Relaxed structures from a DFT study of Pt on Ti's site in TiO2 (I41/amd)

They can include metastable forms and reference structures, such as a clean host or a free molecule. Learned potentials proposed many of the starting structures, and made any amorphous part.

A periodic cell (O48PtTi23, charge +2, atomic moments summing to 1.8 μB), relaxed in HSE06:
72
Lattice="0 0 9.58 -7.5551 7.5551 0 -9.4438 -1.8888 4.79" pbc="T T T"
Ti -3.84 2.837 1.124
Ti -7.548 6.518 1.242
O -5.685 2.839 1.594
O -9.44 6.614 1.62
O -7.57 2.823 3.174
O -3.812 2.833 3.161
O -11.324 6.595 3.174
O -7.56 6.552 3.191
Ti -5.654 -0.96 3.587
Ti -9.476 2.855 3.556
Ti -5.731 2.854 3.596
Ti -9.451 6.611 3.583
O -5.644 0.948 3.994
O -1.846 0.947 3.994
O -13.214 4.722 3.998
O -5.664 4.728 4.003
O -9.445 0.945 4.051
O -9.452 4.684 4.061
O -5.649 -0.952 5.557
O -13.251 2.837 5.557
O -5.672 2.839 5.557
O -9.444 6.626 5.579
O -9.445 -0.924 5.68
O -9.442 2.809 5.679
Ti -5.601 0.938 5.916
Pt -9.442 0.942 6.039
Ti -1.872 0.973 5.98
Ti -13.22 4.719 5.984
Ti -5.669 4.719 5.982
Ti -9.447 4.814 6.034
O -11.375 0.947 6.384
O -7.509 0.944 6.387
O -3.757 0.944 6.387
O -15.111 4.739 6.406
O -11.33 4.715 6.404
O -7.556 4.734 6.41
O -9.446 0.942 7.936
O -5.633 0.933 7.957
O -1.876 0.941 7.964
O -13.222 4.714 7.967
O -5.676 4.726 7.965
O -9.441 4.763 7.982
Ti -7.388 0.937 8.409
Ti -3.717 0.927 8.387
Ti -11.501 0.952 8.409
Ti -15.104 4.723 8.377
Ti -11.343 4.722 8.379
Ti -7.553 4.725 8.375
O -7.579 -0.933 8.781
O -11.297 2.821 8.783
O -7.58 2.832 8.784
O -3.786 2.832 8.781
O -11.323 6.604 8.792
O -7.539 6.649 8.847
O -7.525 0.94 10.349
O -3.785 0.935 10.346
O -11.38 0.945 10.351
O -15.118 4.729 10.359
O -11.338 4.713 10.358
O -7.568 4.705 10.37
Ti -7.524 -0.97 10.775
Ti -7.566 2.801 10.767
Ti -11.357 2.854 10.774
Ti -11.326 6.61 10.77
O -9.433 -0.908 11.216
O -5.658 -0.945 11.182
O -13.228 2.848 11.182
O -9.452 2.813 11.213
O -7.543 -0.951 12.754
O -11.345 2.826 12.752
Ti -9.415 -0.962 13.139
Ti -13.237 2.852 13.165

A periodic cell (O48PtTi23, charge +1, atomic moments summing to 0.9 μB), relaxed in HSE06:
72
Lattice="0 0 9.58 -7.5551 7.5551 0 -9.4438 -1.8888 4.79" pbc="T T T"
Ti -3.826 2.835 1.143
Ti -7.556 6.568 1.251
O -5.676 2.835 1.597
O -9.451 6.614 1.627
O -3.758 2.835 3.138
O -7.545 2.834 3.177
O -11.332 6.586 3.178
O -7.558 6.582 3.195
Ti -5.668 -0.956 3.59
Ti -5.667 2.848 3.586
Ti -9.445 2.866 3.573
Ti -9.461 6.61 3.599
O -9.442 0.942 4.006
O -5.635 0.947 3.988
O -1.897 0.934 4.008
O -13.214 4.72 4.004
O -9.442 4.702 4.046
O -5.648 4.721 4.006
O -9.445 -0.953 5.643
O -5.67 -0.946 5.562
O -13.231 2.837 5.562
O -9.45 2.845 5.644
O -5.666 2.839 5.558
O -9.439 6.619 5.588
Ti -5.619 0.945 5.933
Pt -9.445 0.947 5.995
Ti -1.88 0.952 5.989
Ti -13.222 4.722 5.987
Ti -5.669 4.721 5.988
Ti -9.446 4.768 6.04
O -11.348 0.941 6.333
O -7.544 0.95 6.331
O -3.771 0.949 6.388
O -15.109 4.724 6.414
O -11.337 4.735 6.412
O -7.552 4.731 6.418
O -5.681 0.933 7.928
O -9.44 0.943 7.976
O -1.895 0.931 7.967
O -13.219 4.713 7.97
O -9.438 4.736 7.986
O -5.663 4.731 7.968
Ti -11.366 0.945 8.4
Ti -7.519 0.938 8.404
Ti -3.776 0.928 8.376
Ti -15.099 4.721 8.385
Ti -11.342 4.719 8.387
Ti -7.539 4.719 8.39
O -7.54 -0.949 8.797
O -11.333 2.832 8.797
O -7.536 2.84 8.798
O -3.793 2.827 8.778
O -11.339 6.607 8.795
O -7.546 6.626 8.835
O -11.333 0.946 10.345
O -7.571 0.944 10.344
O -3.792 0.941 10.347
O -15.12 4.724 10.368
O -11.338 4.723 10.367
O -7.566 4.718 10.378
Ti -7.539 -0.961 10.778
Ti -11.348 2.848 10.777
Ti -7.562 2.826 10.775
Ti -11.332 6.613 10.776
O -9.443 -0.929 11.211
O -5.669 -0.933 11.188
O -13.223 2.835 11.188
O -9.447 2.835 11.211
O -7.55 -0.959 12.758
O -11.332 2.834 12.757
Ti -9.44 -0.982 13.152
Ti -13.218 2.843 13.168

A periodic cell (O48PtTi23), relaxed in HSE06:
72
Lattice="0 0 9.58 -7.5551 7.5551 0 -9.4438 -1.8888 4.79" pbc="T T T"
Ti -3.795 2.833 1.159
Ti -7.558 6.597 1.235
O -5.676 2.833 1.604
O -9.46 6.594 1.627
O -7.55 2.841 3.178
O -3.778 2.839 3.166
O -11.337 6.604 3.179
O -7.558 6.608 3.187
Ti -5.671 -0.951 3.591
Ti -5.673 2.847 3.588
Ti -9.447 2.861 3.598
Ti -9.459 6.615 3.6
O -9.444 0.944 3.995
O -5.66 0.948 3.997
O -1.904 0.942 4.004
O -13.217 4.72 4.002
O -9.444 4.721 4.02
O -5.665 4.728 4.006
O -9.446 -0.999 5.608
O -5.657 -0.951 5.56
O -13.238 2.841 5.56
O -5.647 2.848 5.559
O -9.448 2.888 5.609
O -9.437 6.62 5.578
Pt -9.441 0.943 5.987
Ti -5.653 0.946 5.953
Ti -1.886 0.948 5.989
Ti -13.222 4.723 5.987
Ti -9.443 4.736 6.023
Ti -5.666 4.724 5.988
O -11.386 0.94 6.371
O -3.77 0.948 6.397
O -7.5 0.955 6.368
O -15.104 4.707 6.416
O -11.34 4.746 6.416
O -7.542 4.749 6.418
O -9.44 0.944 7.983
O -5.662 0.934 7.955
O -1.889 0.925 7.968
O -13.219 4.714 7.973
O -9.438 4.712 7.977
O -5.657 4.715 7.97
Ti -11.367 0.941 8.374
Ti -7.526 0.94 8.377
Ti -3.772 0.927 8.376
Ti -15.102 4.725 8.385
Ti -11.34 4.715 8.387
Ti -7.54 4.713 8.389
O -7.536 -0.948 8.796
O -11.338 2.832 8.797
O -7.53 2.835 8.796
O -3.771 2.827 8.788
O -11.325 6.602 8.794
O -7.546 6.608 8.808
O -11.334 0.946 10.349
O -7.569 0.945 10.346
O -3.806 0.932 10.349
O -15.113 4.728 10.366
O -11.342 4.719 10.365
O -7.567 4.714 10.369
Ti -7.551 -0.948 10.778
Ti -11.337 2.835 10.774
Ti -7.558 2.831 10.776
Ti -11.335 6.61 10.776
O -9.443 -0.934 11.21
O -5.672 -0.94 11.19
O -13.219 2.841 11.189
O -9.447 2.835 11.209
O -7.551 -0.959 12.758
O -11.332 2.84 12.757
Ti -9.442 -0.98 13.181
Ti -13.216 2.841 13.169

A periodic cell (O48PtTi23, charge -1, atomic moments summing to 1 μB), relaxed in HSE06:
72
Lattice="0 0 9.58 -7.5551 7.5551 0 -9.4438 -1.8888 4.79" pbc="T T T"
Ti -3.794 2.827 1.181
Ti -7.553 6.565 1.197
O -5.686 2.824 1.618
O -9.458 6.585 1.605
O -7.572 2.836 3.181
O -3.815 2.842 3.199
O -11.347 6.633 3.172
O -7.554 6.626 3.176
Ti -5.671 -0.95 3.589
Ti -5.683 2.836 3.595
Ti -9.449 2.856 3.61
Ti -9.445 6.621 3.574
O -9.456 4.769 3.949
O -9.444 0.938 4.039
O -5.683 0.941 4.007
O -1.912 0.968 3.993
O -13.216 4.717 4
O -5.682 4.724 4.008
O -9.435 -1.118 5.526
O -9.453 2.995 5.528
O -9.435 6.649 5.545
O -5.662 -0.958 5.561
O -13.235 2.833 5.562
O -5.653 2.836 5.568
Ti -5.649 0.938 5.973
Ti -1.88 0.951 5.984
Ti -13.219 4.715 5.988
Ti -5.662 4.718 5.988
Ti -9.442 4.756 5.989
Pt -9.441 0.938 6.073
O -11.421 0.94 6.427
O -7.463 0.941 6.428
O -3.756 0.948 6.408
O -15.095 4.679 6.411
O -7.538 4.749 6.397
O -11.345 4.765 6.411
O -5.629 0.92 7.988
O -1.875 0.921 7.967
O -13.221 4.711 7.973
O -9.446 4.689 7.965
O -5.653 4.676 7.963
O -9.442 0.94 8.066
Ti -11.373 0.946 8.384
Ti -7.518 0.931 8.387
Ti -3.764 0.931 8.385
Ti -15.112 4.718 8.377
Ti -11.333 4.715 8.377
Ti -7.554 4.698 8.363
O -7.537 6.553 8.74
O -7.529 -0.958 8.796
O -11.345 2.838 8.796
O -7.525 2.802 8.787
O -3.751 2.827 8.798
O -11.307 6.599 8.797
O -7.569 4.67 10.336
O -7.548 0.925 10.372
O -3.802 0.929 10.358
O -11.349 0.951 10.372
O -15.107 4.715 10.363
O -11.346 4.717 10.362
Ti -7.555 -0.957 10.779
Ti -11.327 2.832 10.778
Ti -7.563 2.816 10.775
Ti -11.332 6.602 10.778
O -5.669 -0.955 11.189
O -9.436 -0.932 11.185
O -13.217 2.845 11.19
O -9.45 2.819 11.185
O -7.553 -0.968 12.756
O -11.336 2.833 12.756
Ti -9.442 -0.982 13.186
Ti -13.218 2.831 13.169

A periodic cell (O48PtTi23, charge -2), relaxed in HSE06:
72
Lattice="0 0 9.58 -7.5551 7.5551 0 -9.4438 -1.8888 4.79" pbc="T T T"
Ti -7.55 6.606 1.132
Ti -3.766 2.808 1.268
O -5.651 2.837 1.646
O -9.429 6.672 1.59
O -7.555 2.873 3.179
O -3.824 2.864 3.248
O -11.323 6.639 3.168
O -7.538 6.631 3.155
Ti -5.653 -0.955 3.584
Ti -9.439 2.74 3.65
Ti -5.685 2.818 3.622
Ti -9.423 6.596 3.593
O -9.419 4.784 3.944
O -5.711 0.925 4.026
O -1.864 0.982 4.022
O -13.21 4.707 4.015
O -5.67 4.724 4.016
O -9.426 -1.027 5.31
O -9.458 2.904 5.474
O -9.487 6.62 5.548
O -5.612 -0.967 5.559
O -13.19 2.815 5.605
O -5.725 2.814 5.602
Ti -9.443 4.655 5.932
Ti -5.69 0.903 6.038
Ti -1.906 0.919 5.964
Ti -13.214 4.707 5.99
Ti -5.647 4.713 5.997
O -3.799 0.943 6.388
O -15.109 4.732 6.38
O -11.332 4.72 6.408
O -7.553 4.746 6.392
O -11.4 0.699 6.548
O -7.493 0.688 6.548
Pt -9.445 0.411 6.604
O -1.896 0.903 7.918
O -5.617 0.994 8.01
O -9.451 4.615 7.97
O -5.644 4.714 7.962
O -13.236 4.77 7.953
O -9.442 1.418 8.345
Ti -3.768 0.955 8.383
Ti -15.117 4.719 8.379
Ti -11.321 4.715 8.378
Ti -7.564 4.733 8.356
Ti -11.327 0.976 8.46
Ti -7.561 0.987 8.462
O -7.562 6.539 8.728
O -7.553 -0.934 8.814
O -3.702 2.837 8.828
O -11.511 2.884 8.833
O -7.374 2.856 8.849
O -11.3 6.613 8.789
O -15.072 4.706 10.348
O -7.513 0.943 10.426
O -3.84 0.941 10.353
O -11.363 0.964 10.423
O -11.312 4.75 10.372
O -7.561 4.738 10.372
Ti -7.532 -0.954 10.764
Ti -11.296 2.857 10.802
Ti -7.558 2.863 10.798
Ti -11.312 6.618 10.77
O -9.433 -1.002 11.066
O -9.437 2.88 11.105
O -5.639 -0.962 11.182
O -13.226 2.827 11.209
O -7.523 -1.009 12.715
O -11.331 2.882 12.751
Ti -9.44 -0.863 13.037
O -9.435 0.934 13.156
Ti -13.212 2.81 13.178

A periodic cell (O48PtTi23, charge +4, atomic moments summing to 1.7 μB), relaxed in DD-RSH-CAM:
72
Lattice="0 0 9.58 -7.5551 7.5551 0 -9.4438 -1.8888 4.79" pbc="T T T"
Ti -3.855 2.848 1.135
Ti -7.543 6.532 1.263
O -5.703 2.855 1.628
O -9.447 6.588 1.626
O -7.617 2.736 3.193
O -3.835 2.872 3.181
O -11.319 6.618 3.172
O -7.557 6.583 3.168
Ti -9.506 3.066 3.435
Ti -5.65 -0.971 3.588
Ti -5.755 2.824 3.611
Ti -9.458 6.697 3.552
O -5.561 0.938 3.986
O -1.829 0.995 3.986
O -13.221 4.72 4.011
O -5.713 4.701 4.026
O -9.513 1.004 4.064
O -9.455 4.752 4.078
O -9.452 -1.002 5.551
O -5.679 -0.938 5.572
O -13.241 2.836 5.555
O -5.722 2.798 5.573
O -9.421 6.703 5.569
O -9.504 2.848 5.798
Ti -5.409 0.921 5.885
Pt -9.483 0.906 5.992
Ti -1.781 1.051 5.981
Ti -13.232 4.711 5.989
Ti -5.689 4.698 5.991
Ti -9.464 4.978 6.086
O -7.535 0.876 6.179
O -11.391 0.923 6.428
O -3.683 0.956 6.39
O -15.109 4.697 6.423
O -11.325 4.721 6.4
O -7.59 4.668 6.412
O -9.376 0.881 7.916
O -5.631 0.93 7.898
O -1.839 0.994 7.974
O -13.222 4.717 7.963
O -5.687 4.691 7.96
O -9.45 4.817 7.983
Ti -3.691 0.932 8.418
Ti -11.547 0.983 8.392
Ti -7.564 4.636 8.37
Ti -15.096 4.679 8.382
Ti -11.356 4.745 8.384
Ti -7.318 0.88 8.544
O -7.578 -0.953 8.795
O -11.29 2.831 8.782
O -7.635 2.773 8.792
O -3.798 2.83 8.809
O -11.318 6.624 8.798
O -7.531 6.553 8.797
O -3.806 0.943 10.346
O -11.335 0.982 10.342
O -11.376 4.728 10.342
O -7.454 0.925 10.373
O -15.12 4.701 10.368
O -7.535 4.687 10.354
Ti -11.402 2.876 10.748
Ti -7.517 -1.021 10.805
Ti -7.549 2.838 10.779
Ti -11.336 6.61 10.777
O -5.666 -0.981 11.212
O -9.407 -0.946 11.209
O -13.241 2.827 11.194
O -9.463 2.95 11.18
O -7.561 -0.907 12.771
O -11.336 2.801 12.76
Ti -9.413 -1.161 13.159
Ti -13.259 2.848 13.173

A periodic cell (O48PtTi23, charge +1, atomic moments summing to 0.9 μB), relaxed in DD-RSH-CAM:
72
Lattice="0 0 9.58 -7.5551 7.5551 0 -9.4438 -1.8888 4.79" pbc="T T T"
Ti -3.821 2.836 1.15
Ti -7.558 6.563 1.247
O -5.671 2.841 1.608
O -9.45 6.612 1.633
O -3.757 2.835 3.137
O -7.546 2.841 3.169
O -11.333 6.601 3.171
O -7.56 6.578 3.186
Ti -5.669 -0.955 3.59
Ti -5.666 2.849 3.587
Ti -9.447 2.86 3.569
Ti -9.46 6.611 3.597
O -9.436 0.941 4.007
O -5.646 0.948 3.998
O -1.894 0.937 4.016
O -13.214 4.722 4.013
O -9.454 4.699 4.047
O -5.648 4.723 4.014
O -9.442 -0.955 5.632
O -5.671 -0.945 5.555
O -13.222 2.839 5.556
O -9.462 2.838 5.63
O -5.655 2.839 5.551
O -9.438 6.617 5.575
Ti -5.615 0.945 5.937
Pt -9.44 0.945 5.994
Ti -1.88 0.95 5.989
Ti -13.222 4.724 5.988
Ti -5.667 4.721 5.988
Ti -9.449 4.767 6.033
O -11.341 0.939 6.348
O -7.542 0.96 6.343
O -3.77 0.942 6.4
O -15.111 4.715 6.42
O -11.337 4.737 6.418
O -7.555 4.718 6.42
O -5.682 0.932 7.924
O -9.438 0.948 7.976
O -1.893 0.941 7.96
O -13.221 4.724 7.962
O -9.441 4.733 7.971
O -5.664 4.735 7.959
Ti -11.363 0.945 8.4
Ti -7.52 0.939 8.406
Ti -3.776 0.932 8.379
Ti -15.102 4.72 8.384
Ti -11.343 4.722 8.386
Ti -7.543 4.717 8.385
O -7.55 -0.948 8.806
O -11.34 2.832 8.806
O -7.536 2.838 8.806
O -3.795 2.83 8.792
O -11.337 6.61 8.805
O -7.557 6.624 8.838
O -11.335 0.944 10.339
O -7.553 0.945 10.34
O -3.791 0.942 10.343
O -15.121 4.722 10.36
O -11.331 4.723 10.357
O -7.567 4.715 10.366
Ti -7.54 -0.963 10.779
Ti -11.347 2.847 10.776
Ti -7.557 2.828 10.777
Ti -11.331 6.613 10.778
O -9.443 -0.935 11.218
O -5.67 -0.946 11.197
O -13.221 2.84 11.196
O -9.445 2.828 11.215
O -11.333 2.833 12.749
O -7.553 -0.962 12.752
Ti -9.44 -0.981 13.153
Ti -13.219 2.846 13.169

A periodic cell (O48PtTi23), relaxed in DD-RSH-CAM:
72
Lattice="0 0 9.58 -7.5551 7.5551 0 -9.4438 -1.8888 4.79" pbc="T T T"
Ti -3.798 2.833 1.162
Ti -7.558 6.589 1.233
O -5.676 2.838 1.616
O -9.456 6.595 1.632
O -7.552 2.844 3.172
O -3.78 2.838 3.161
O -11.337 6.614 3.172
O -7.559 6.603 3.178
Ti -5.671 -0.95 3.591
Ti -5.672 2.848 3.589
Ti -9.449 2.859 3.593
Ti -9.458 6.615 3.598
O -9.439 0.943 3.999
O -5.666 0.948 4.006
O -1.9 0.944 4.013
O -13.215 4.723 4.011
O -9.451 4.721 4.024
O -5.663 4.729 4.013
O -9.438 -1.005 5.598
O -5.658 -0.949 5.554
O -13.228 2.843 5.554
O -5.644 2.847 5.552
O -9.458 2.888 5.592
O -9.435 6.622 5.567
Pt -9.446 0.946 5.99
Ti -5.648 0.947 5.954
Ti -1.884 0.948 5.991
Ti -13.219 4.724 5.988
Ti -9.444 4.737 6.019
Ti -5.664 4.724 5.988
O -11.39 0.934 6.387
O -3.767 0.943 6.408
O -7.498 0.959 6.377
O -15.104 4.703 6.422
O -11.339 4.747 6.421
O -7.545 4.732 6.42
O -5.664 0.932 7.949
O -9.44 0.945 7.98
O -1.887 0.938 7.964
O -13.219 4.724 7.965
O -9.44 4.712 7.967
O -5.658 4.724 7.96
Ti -11.366 0.942 8.378
Ti -7.528 0.94 8.379
Ti -3.775 0.931 8.378
Ti -15.103 4.724 8.382
Ti -11.338 4.718 8.385
Ti -7.543 4.712 8.385
O -7.549 -0.948 8.803
O -11.342 2.833 8.805
O -7.533 2.833 8.801
O -3.78 2.83 8.798
O -11.323 6.606 8.804
O -7.555 6.605 8.814
O -11.335 0.945 10.345
O -7.555 0.944 10.342
O -3.803 0.934 10.345
O -15.114 4.726 10.357
O -11.333 4.721 10.355
O -7.565 4.71 10.357
Ti -7.552 -0.95 10.778
Ti -11.336 2.835 10.775
Ti -7.556 2.83 10.777
Ti -11.332 6.61 10.778
O -9.441 -0.937 11.214
O -5.672 -0.949 11.199
O -13.217 2.844 11.198
O -9.447 2.826 11.212
O -11.334 2.836 12.75
O -7.553 -0.96 12.753
Ti -9.441 -0.98 13.178
Ti -13.216 2.843 13.17

A periodic cell (O48PtTi23, charge -1, atomic moments summing to 1 μB), relaxed in DD-RSH-CAM:
72
Lattice="0 0 9.58 -7.5551 7.5551 0 -9.4438 -1.8888 4.79" pbc="T T T"
Ti -3.799 2.827 1.182
Ti -7.554 6.552 1.192
O -5.682 2.828 1.623
O -9.459 6.576 1.616
O -7.567 2.839 3.169
O -3.815 2.839 3.186
O -11.347 6.638 3.164
O -7.55 6.628 3.162
Ti -5.672 -0.952 3.587
Ti -9.445 2.843 3.618
Ti -5.677 2.836 3.594
Ti -9.444 6.617 3.572
O -9.439 0.938 4.047
O -5.684 0.939 4.018
O -1.916 0.969 4.005
O -13.216 4.717 4.009
O -5.681 4.723 4.014
O -9.45 4.781 3.952
O -9.447 -1.142 5.501
O -9.461 3.017 5.507
O -9.43 6.654 5.542
O -5.663 -0.954 5.555
O -13.22 2.834 5.555
O -5.647 2.836 5.559
Ti -5.647 0.937 5.975
Ti -1.876 0.955 5.984
Ti -13.218 4.718 5.988
Ti -5.659 4.722 5.987
Ti -9.444 4.769 5.983
Pt -9.444 0.938 6.096
O -11.416 0.931 6.438
O -7.473 0.94 6.442
O -3.763 0.941 6.412
O -15.095 4.674 6.416
O -7.538 4.738 6.403
O -11.345 4.769 6.417
O -5.629 0.914 7.976
O -1.876 0.936 7.956
O -13.218 4.719 7.963
O -9.446 4.69 7.954
O -5.648 4.688 7.953
O -9.443 0.943 8.091
Ti -11.369 0.942 8.388
Ti -7.521 0.931 8.392
Ti -3.769 0.929 8.383
Ti -15.112 4.716 8.374
Ti -11.33 4.716 8.378
Ti -7.552 4.704 8.359
O -7.544 6.541 8.739
O -7.54 -0.962 8.806
O -11.351 2.837 8.804
O -7.524 2.798 8.797
O -3.767 2.825 8.807
O -11.306 6.601 8.805
O -7.566 4.669 10.33
O -7.537 0.925 10.369
O -3.799 0.931 10.351
O -11.355 0.953 10.369
O -15.105 4.714 10.354
O -11.338 4.721 10.354
Ti -7.563 -0.958 10.78
Ti -11.325 2.833 10.777
Ti -7.567 2.813 10.775
Ti -11.335 6.601 10.78
O -5.672 -0.962 11.199
O -9.438 -0.935 11.185
O -13.216 2.844 11.197
O -9.451 2.816 11.189
O -7.553 -0.968 12.748
O -11.334 2.834 12.748
Ti -9.444 -0.971 13.193
Ti -13.215 2.831 13.168

A periodic cell (O48PtTi23, charge -2), relaxed in DD-RSH-CAM:
72
Lattice="0 0 9.58 -7.5551 7.5551 0 -9.4438 -1.8888 4.79" pbc="T T T"
Ti -7.55 6.594 1.128
Ti -3.773 2.806 1.261
O -9.428 6.657 1.594
O -5.657 2.825 1.651
O -7.537 6.643 3.146
O -7.556 2.871 3.172
O -3.832 2.875 3.236
O -11.323 6.646 3.158
Ti -5.653 -0.954 3.582
Ti -9.443 2.748 3.637
Ti -5.686 2.819 3.624
Ti -9.421 6.605 3.588
O -9.427 4.801 3.95
O -5.703 0.923 4.037
O -1.872 0.987 4.03
O -13.215 4.709 4.02
O -5.686 4.722 4.026
O -9.429 -1.048 5.3
O -9.465 2.932 5.456
O -9.466 6.633 5.544
O -5.615 -0.969 5.552
O -13.191 2.814 5.591
O -5.712 2.809 5.596
Ti -9.444 4.674 5.93
Ti -5.682 0.897 6.036
Ti -1.899 0.925 5.967
Ti -13.215 4.706 5.99
Ti -5.65 4.71 5.998
O -3.795 0.927 6.403
O -15.107 4.719 6.392
O -11.336 4.729 6.412
O -7.551 4.731 6.4
Pt -9.444 0.398 6.588
O -11.407 0.715 6.561
O -7.484 0.686 6.571
O -1.888 0.924 7.915
O -13.235 4.759 7.947
O -5.609 0.994 8.005
O -9.454 4.643 7.96
O -5.644 4.71 7.955
Ti -3.763 0.955 8.384
O -9.441 1.359 8.352
Ti -15.119 4.719 8.379
Ti -11.32 4.722 8.374
Ti -7.565 4.729 8.353
Ti -11.337 0.981 8.458
Ti -7.552 0.985 8.464
O -7.554 6.527 8.735
O -7.551 -0.943 8.825
O -3.716 2.837 8.833
O -11.484 2.885 8.835
O -11.304 6.615 8.796
O -7.393 2.848 8.854
O -15.071 4.702 10.346
O -7.512 0.937 10.419
O -3.822 0.94 10.35
O -11.378 0.966 10.416
O -7.557 4.727 10.366
O -11.319 4.751 10.36
Ti -7.532 -0.962 10.765
Ti -11.302 2.86 10.798
Ti -7.562 2.856 10.799
Ti -11.31 6.617 10.771
O -9.429 -1.005 11.084
O -9.441 2.886 11.123
O -5.638 -0.966 11.19
O -13.226 2.831 11.213
O -7.523 -0.994 12.711
O -11.337 2.886 12.742
Ti -9.436 -0.842 13.046
O -9.433 0.946 13.166
Ti -13.213 2.813 13.177

A periodic cell (O48PtTi23, charge +2, atomic moments summing to 1.8 μB), relaxed in HSE06:
72
Lattice="0 0 9.58 -7.5551 7.5551 0 -9.4438 -1.8888 4.79" pbc="T T T"
Ti -3.826 2.834 1.112
Ti -7.544 6.569 1.227
O -5.681 2.841 1.588
O -9.447 6.59 1.622
O -7.563 2.831 3.166
O -3.82 2.834 3.169
O -11.324 6.593 3.176
O -7.558 6.575 3.18
Ti -9.476 2.859 3.489
Ti -5.654 -0.969 3.584
Ti -5.733 2.852 3.599
Ti -9.45 6.613 3.561
O -5.651 0.94 3.998
O -1.857 0.944 3.994
O -13.231 4.716 3.992
O -5.67 4.725 4.001
O -9.441 0.993 4.067
O -9.449 4.671 4.085
O -5.618 -0.963 5.559
O -9.449 -0.94 5.624
O -13.244 2.834 5.552
O -5.677 2.835 5.553
O -9.437 6.653 5.583
O -9.437 2.807 5.812
Ti -5.604 0.929 5.912
Ti -1.864 1.011 5.99
Ti -13.224 4.715 5.984
Ti -5.684 4.716 5.976
Ti -9.446 4.896 6.044
Pt -9.439 0.954 6.057
O -11.387 0.912 6.4
O -7.493 0.897 6.404
O -3.755 0.946 6.394
O -15.105 4.726 6.405
O -11.319 4.675 6.398
O -7.571 4.697 6.401
O -9.44 0.906 7.949
O -5.621 0.937 7.966
O -1.866 0.954 7.968
O -13.216 4.717 7.964
O -5.681 4.717 7.959
O -9.438 4.805 7.993
Ti -11.516 0.938 8.392
Ti -7.369 0.923 8.407
Ti -3.708 0.912 8.38
Ti -15.102 4.72 8.379
Ti -11.338 4.711 8.376
Ti -7.558 4.721 8.389
O -7.57 -0.941 8.789
O -11.286 2.814 8.777
O -7.591 2.823 8.78
O -3.776 2.828 8.784
O -11.323 6.602 8.788
O -7.527 6.644 8.823
O -3.793 0.928 10.348
O -11.352 4.711 10.35
O -7.517 0.942 10.354
O -11.382 0.954 10.351
O -15.139 4.726 10.362
O -7.561 4.716 10.357
Ti -7.534 2.814 10.748
Ti -7.548 -0.964 10.781
Ti -11.384 2.862 10.762
Ti -11.343 6.614 10.767
O -5.663 -0.96 11.188
O -9.433 -0.89 11.214
O -13.241 2.843 11.173
O -9.456 2.829 11.203
O -11.351 2.839 12.744
O -7.547 -0.936 12.76
Ti -9.407 -0.96 13.176
Ti -13.248 2.85 13.161

A periodic cell (O48PtTi23, charge +3, atomic moments summing to 2.6 μB), relaxed in HSE06:
72
Lattice="0 0 9.58 -7.5551 7.5551 0 -9.4438 -1.8888 4.79" pbc="T T T"
Ti -3.843 2.835 1.12
Ti -7.539 6.541 1.256
O -5.696 2.832 1.605
O -9.45 6.592 1.622
O -7.594 2.747 3.192
O -3.822 2.845 3.176
O -11.327 6.62 3.177
O -7.557 6.586 3.172
Ti -9.481 3.031 3.452
Ti -5.652 -0.968 3.59
Ti -5.739 2.833 3.61
Ti -9.459 6.686 3.554
O -5.639 0.937 4.006
O -1.841 0.975 3.994
O -13.226 4.711 3.988
O -5.697 4.714 3.996
O -9.443 1.016 4.104
O -9.449 4.738 4.065
O -9.445 -0.97 5.581
O -5.613 -0.965 5.564
O -13.25 2.83 5.554
O -5.665 2.829 5.556
O -9.45 6.68 5.593
O -9.44 2.821 5.793
Ti -5.586 0.922 5.918
Pt -9.438 0.931 6.011
Ti -1.854 1.036 6.006
Ti -13.223 4.71 5.981
Ti -5.678 4.713 5.973
Ti -9.451 4.935 6.08
O -11.378 0.92 6.398
O -7.506 0.897 6.401
O -3.745 0.964 6.404
O -15.1 4.717 6.407
O -11.315 4.664 6.393
O -7.574 4.671 6.393
O -9.443 0.903 7.901
O -5.624 0.925 7.968
O -1.849 1.016 7.992
O -13.213 4.715 7.965
O -5.678 4.687 7.957
O -9.438 4.812 7.992
Ti -7.368 0.888 8.401
Ti -3.706 0.926 8.391
Ti -11.52 0.966 8.388
Ti -7.547 4.645 8.375
Ti -15.093 4.703 8.381
Ti -11.347 4.733 8.382
O -7.579 -0.951 8.789
O -11.274 2.823 8.779
O -7.612 2.793 8.777
O -3.792 2.826 8.793
O -11.307 6.612 8.786
O -7.52 6.583 8.789
O -11.382 4.723 10.348
O -7.55 0.932 10.354
O -3.8 0.935 10.354
O -11.344 0.972 10.352
O -15.119 4.715 10.362
O -7.536 4.698 10.352
Ti -7.543 -0.969 10.782
Ti -7.541 2.794 10.753
Ti -11.385 2.868 10.754
Ti -11.348 6.618 10.77
O -5.672 -0.958 11.197
O -9.43 -0.95 11.21
O -13.23 2.844 11.184
O -9.458 2.942 11.182
O -7.557 -0.892 12.78
O -11.328 2.776 12.77
Ti -9.402 -1.116 13.161
Ti -13.253 2.842 13.167
